Relaxed structures: InGaS2

In InGaS2, a fraction x of the S atoms was replaced by Se. Every composition used one cell of 8 atoms with 4 of these sites, and the atoms and the lattice relaxed.

InGaS2 (P21/m), relaxed in r2SCAN (our DFT code):
{"group": "P2_1/m", "cell": {"a": 6.81, "b": 3.703, "c": 9.554, "beta": 110.2}, "sites": [["Ga", "2e", 0.4202, 0.75, 0.3588], ["In", "2e", 0.1832, 0.25, 0.9542], ["S", "2e", 0.2673, 0.25, 0.43], ["S", "2e", 0.4518, 0.75, 0.1387]]}

InGaS2 (P21/m), relaxed in LDA (GPAW):
{"group": "P2_1/m", "cell": {"a": 6.462, "b": 3.628, "c": 8.946, "beta": 105.85}, "sites": [["Ga", "2e", 0.0656, 0.25, 0.647], ["In", "2e", 0.2165, 0.75, 0.0509], ["S", "2e", 0.1681, 0.25, 0.4115], ["S", "2e", 0.3309, 0.25, 0.8626]]}

InGaS2 (P21/m), relaxed in WC (Quantum ESPRESSO):
{"group": "P2_1/m", "cell": {"a": 6.68, "b": 3.677, "c": 9.151, "beta": 107.17}, "sites": [["Ga", "2e", 0.0698, 0.25, 0.6457], ["In", "2e", 0.2182, 0.75, 0.0465], ["S", "2e", 0.1569, 0.25, 0.4113], ["S", "2e", 0.3286, 0.25, 0.86]]}

InGaS2 (P21/m), relaxed in r2SCAN+SOC (our DFT code):
{"group": "P2_1/m", "cell": {"a": 6.806, "b": 3.702, "c": 9.554, "beta": 110.22}, "sites": [["Ga", "2e", 0.4201, 0.75, 0.3588], ["In", "2e", 0.1831, 0.25, 0.9546], ["S", "2e", 0.267, 0.25, 0.4299], ["S", "2e", 0.4519, 0.75, 0.1387]]}

InGaS2 (P21/m), relaxed in HISS (our DFT code):
{"group": "P2_1/m", "cell": {"a": 6.867, "b": 3.693, "c": 9.511, "beta": 109.64}, "sites": [["Ga", "2e", 0.4205, 0.75, 0.3589], ["In", "2e", 0.1871, 0.25, 0.9544], ["S", "2e", 0.2741, 0.25, 0.4322], ["S", "2e", 0.4488, 0.75, 0.1379]]}

InGaS2 (P21/m), relaxed in HSE06 (VASP):
{"group": "P2_1/m", "cell": {"a": 6.911, "b": 3.711, "c": 9.564, "beta": 109.5}, "sites": [["Ga", "2e", 0.4219, 0.75, 0.3593], ["In", "2e", 0.1866, 0.25, 0.9553], ["S", "2e", 0.273, 0.25, 0.4322], ["S", "2e", 0.45, 0.75, 0.1383]]}

In2Ga2SeS3 (Pm), relaxed in r2SCAN (our DFT code):
{"group": "Pm", "cell": {"a": 6.925, "b": 3.735, "c": 9.623, "beta": 109.37}, "sites": [["Ga", "1a", 0.0724, 0, 0.6436], ["Ga", "1b", 0.9428, 0.5, 0.3641], ["In", "1a", 0.7702, 0, 0.9509], ["In", "1b", 0.207, 0.5, 0.0313], ["S", "1a", 0.1604, 0, 0.4259], ["S", "1a", 0.3163, 0, 0.8581], ["S", "1b", 0.8561, 0.5, 0.5828], ["Se", "1b", 0.6747, 0.5, 0.1434]]}

In2Ga2SeS3 (Pm), relaxed in PBEsol (our DFT code):
{"group": "Pm", "cell": {"a": 6.775, "b": 3.698, "c": 9.188, "beta": 106.06}, "sites": [["Ga", "1a", 0.0791, 0, 0.6463], ["Ga", "1b", 0.9386, 0.5, 0.3596], ["In", "1a", 0.7759, 0, 0.9485], ["In", "1b", 0.1982, 0.5, 0.0347], ["S", "1a", 0.1599, 0, 0.4113], ["S", "1a", 0.328, 0, 0.8589], ["S", "1b", 0.8591, 0.5, 0.5958], ["Se", "1b", 0.6612, 0.5, 0.1448]]}

In2Ga2SeS3 (Pm), relaxed in r2SCAN+SOC (our DFT code):
{"group": "Pm", "cell": {"a": 6.924, "b": 3.734, "c": 9.626, "beta": 109.41}, "sites": [["Ga", "1a", 0.0721, 0, 0.6435], ["Ga", "1b", 0.943, 0.5, 0.3642], ["In", "1a", 0.7708, 0, 0.9514], ["In", "1b", 0.2068, 0.5, 0.0308], ["S", "1a", 0.1607, 0, 0.4261], ["S", "1a", 0.3162, 0, 0.858], ["S", "1b", 0.8556, 0.5, 0.5825], ["Se", "1b", 0.6748, 0.5, 0.1434]]}

In2Ga2SeS3 (Pm), relaxed in HSE06 (VASP):
{"group": "Pm", "cell": {"a": 7.03, "b": 3.741, "c": 9.794, "beta": 111.03}, "sites": [["Ga", "1a", 0.0707, 0, 0.6435], ["Ga", "1b", 0.9418, 0.5, 0.3654], ["In", "1a", 0.7686, 0, 0.9498], ["In", "1b", 0.2133, 0.5, 0.0319], ["S", "1a", 0.1575, 0, 0.4316], ["S", "1a", 0.3135, 0, 0.8594], ["S", "1b", 0.8557, 0.5, 0.578], ["Se", "1b", 0.679, 0.5, 0.1403]]}

InGaSeS (Pm), relaxed in r2SCAN (our DFT code):
{"group": "Pm", "cell": {"a": 6.916, "b": 3.786, "c": 9.748, "beta": 109.99}, "sites": [["Ga", "1a", 0.0592, 0, 0.635], ["Ga", "1b", 0.9304, 0.5, 0.3541], ["In", "1a", 0.7823, 0, 0.9714], ["In", "1b", 0.2198, 0.5, 0.0492], ["S", "1b", 0.6791, 0.5, 0.143], ["S", "1b", 0.8427, 0.5, 0.5689], ["Se", "1a", 0.1706, 0, 0.4167], ["Se", "1a", 0.316, 0, 0.8617]]}

InGaSeS (Pm), relaxed in PBEsol (our DFT code):
{"group": "Pm", "cell": {"a": 6.768, "b": 3.751, "c": 9.242, "beta": 106.01}, "sites": [["Ga", "1a", 0.0644, 0, 0.6401], ["Ga", "1b", 0.9202, 0.5, 0.3516], ["In", "1a", 0.794, 0, 0.9688], ["In", "1b", 0.2148, 0.5, 0.051], ["S", "1b", 0.6661, 0.5, 0.143], ["S", "1b", 0.8444, 0.5, 0.5872], ["Se", "1a", 0.163, 0, 0.3985], ["Se", "1a", 0.333, 0, 0.8598]]}

InGaSeS (Pm), relaxed in WC (Quantum ESPRESSO):
{"group": "Pm", "cell": {"a": 6.779, "b": 3.76, "c": 9.207, "beta": 105.56}, "sites": [["Ga", "1a", 0.0666, 0, 0.6408], ["Ga", "1b", 0.9191, 0.5, 0.3513], ["In", "1a", 0.794, 0, 0.9684], ["In", "1b", 0.2133, 0.5, 0.0503], ["S", "1b", 0.6645, 0.5, 0.1437], ["S", "1b", 0.847, 0.5, 0.5902], ["Se", "1a", 0.1606, 0, 0.3958], ["Se", "1a", 0.3349, 0, 0.8595]]}

InGaSeS (Pm), relaxed in r2SCAN+SOC (our DFT code):
{"group": "Pm", "cell": {"a": 6.911, "b": 3.785, "c": 9.748, "beta": 109.96}, "sites": [["Ga", "1a", 0.0592, 0, 0.635], ["Ga", "1b", 0.9306, 0.5, 0.3541], ["In", "1a", 0.7827, 0, 0.9719], ["In", "1b", 0.2191, 0.5, 0.0487], ["S", "1b", 0.6791, 0.5, 0.1431], ["S", "1b", 0.8425, 0.5, 0.5689], ["Se", "1a", 0.1709, 0, 0.4168], ["Se", "1a", 0.316, 0, 0.8617]]}

InGaSeS (Pm), relaxed in HISS (our DFT code):
{"group": "Pm", "cell": {"a": 6.988, "b": 3.774, "c": 9.77, "beta": 110.41}, "sites": [["Ga", "1a", 0.5784, 0, 0.6462], ["Ga", "1b", 0.4252, 0.5, 0.3655], ["In", "1a", 0.1721, 0, 0.9494], ["In", "1b", 0.805, 0.5, 0.0296], ["S", "1a", 0.2832, 0, 0.4356], ["S", "1a", 0.5409, 0, 0.8587], ["Se", "1b", 0.4476, 0.5, 0.1359], ["Se", "1b", 0.7475, 0.5, 0.579]]}

In2Ga2Se3S (Pm), relaxed in r2SCAN (our DFT code):
{"group": "Pm", "cell": {"a": 6.894, "b": 3.839, "c": 9.687, "beta": 109.02}, "sites": [["Ga", "1a", 0.0587, 0, 0.6392], ["Ga", "1b", 0.9257, 0.5, 0.353], ["In", "1a", 0.7935, 0, 0.9702], ["In", "1b", 0.23, 0.5, 0.0477], ["S", "1b", 0.6834, 0.5, 0.1392], ["Se", "1a", 0.1632, 0, 0.4148], ["Se", "1a", 0.3253, 0, 0.8593], ["Se", "1b", 0.8201, 0.5, 0.5766]]}

In2Ga2Se3S (Pm), relaxed in PBEsol (our DFT code):
{"group": "Pm", "cell": {"a": 6.744, "b": 3.804, "c": 9.165, "beta": 104.79}, "sites": [["Ga", "1a", 0.0659, 0, 0.6438], ["Ga", "1b", 0.9157, 0.5, 0.3506], ["In", "1a", 0.8043, 0, 0.968], ["In", "1b", 0.2224, 0.5, 0.0482], ["S", "1b", 0.6692, 0.5, 0.1396], ["Se", "1a", 0.1565, 0, 0.3952], ["Se", "1a", 0.3421, 0, 0.8564], ["Se", "1b", 0.824, 0.5, 0.5982]]}

In2Ga2Se3S (Pm), relaxed in r2SCAN+SOC (our DFT code):
{"group": "Pm", "cell": {"a": 6.89, "b": 3.838, "c": 9.685, "beta": 108.96}, "sites": [["Ga", "1a", 0.0587, 0, 0.6392], ["Ga", "1b", 0.9256, 0.5, 0.3531], ["In", "1a", 0.794, 0, 0.9706], ["In", "1b", 0.2295, 0.5, 0.0471], ["S", "1b", 0.6834, 0.5, 0.1393], ["Se", "1a", 0.1633, 0, 0.4147], ["Se", "1a", 0.3256, 0, 0.8592], ["Se", "1b", 0.8199, 0.5, 0.5768]]}

InGaSe2 (P21/m), relaxed in PBEsol (our DFT code) (doubtful: it relaxed to a cell whose proportions differ from the given one's by over 8%):
{"group": "P2_1/m", "cell": {"a": 6.871, "b": 3.831, "c": 9.135, "beta": 102.93}, "sites": [["Ga", "2e", 0.0784, 0.25, 0.6445], ["In", "2e", 0.2004, 0.75, 0.0353], ["Se", "2e", 0.1559, 0.25, 0.3895], ["Se", "2e", 0.3446, 0.25, 0.8539]]}

InGaSe2 (P21/m), relaxed in r2SCAN+SOC (our DFT code):
{"group": "P2_1/m", "cell": {"a": 7.002, "b": 3.864, "c": 9.645, "beta": 106.72}, "sites": [["Ga", "2e", 0.0698, 0.25, 0.6415], ["In", "2e", 0.2072, 0.75, 0.0327], ["Se", "2e", 0.1612, 0.25, 0.4093], ["Se", "2e", 0.3294, 0.25, 0.8552]]}

InGaSe2 (P21/m), relaxed in HISS (our DFT code):
{"group": "P2_1/m", "cell": {"a": 7.096, "b": 3.852, "c": 9.761, "beta": 108.8}, "sites": [["Ga", "2e", 0.0679, 0.25, 0.6419], ["In", "2e", 0.2148, 0.75, 0.0381], ["Se", "2e", 0.1588, 0.25, 0.4169], ["Se", "2e", 0.3232, 0.25, 0.8602]]}

InGaSe2 (P21/m), relaxed in HSE06 (VASP):
{"group": "P2_1/m", "cell": {"a": 7.137, "b": 3.875, "c": 9.826, "beta": 108.89}, "sites": [["Ga", "2e", 0.0691, 0.25, 0.6417], ["In", "2e", 0.2138, 0.75, 0.0373], ["Se", "2e", 0.1594, 0.25, 0.4165], ["Se", "2e", 0.3244, 0.25, 0.8602]]}
